Computed properties of Al8BGe5 (R-3m)

This crystal was built from Al8BC5 (R-3m) by replacing C by Ge.

PBEsol: plane-wave DFT (VASP), gave the structure
PET-OMat-S: machine-learned potential, relaxed for itself

Computing times, on virtual CPUs of a shared server
Method | k-points | One run
PBEsol (VASP) | 10×10×10 | 3.3 min on 12 CPUs
PET-OMat-S | n/a | under 1 s on 1 CPU
One run is the wall time to compute the 14-atom cell from scratch, at fixed geometry with those k-points, plus any analysis of its bands, orbitals and charges, which differs between methods.

The density of states is a broadened average over interpolated bands, and can be 20% or more from the value at the Fermi level itself.

Property | PBEsol | PET-OMat-S
Formation energy (eV/atom) | 0.213 | 0.195
Volume per atom (Å³) | 20.20 | 20.78
Bulk modulus (GPa) | n/a | 61
Density of states within 0.4 eV of E_F (states/eV per atom) | 0.28 | n/a

It has no band gap in PBEsol.

At 0 K, PET-OMat-S finds no imaginary vibration in a supercell of 56 atoms. In PBEsol it is unstable against its elements.

Trigonal, R-3m (No. 166, hexagonal axes), with a = 3.939 Å, c = 63.109 Å
B 3b (0, 0, 1/2)
Ge 6c (0, 0, 0.3907), 6c (0, 0, 0.1138), 3a (0, 0, 0)
Al 6c (0, 0, 0.3518), 6c (0, 0, 0.1540), 6c (0, 0, 0.4326), 6c (0, 0, 0.0722)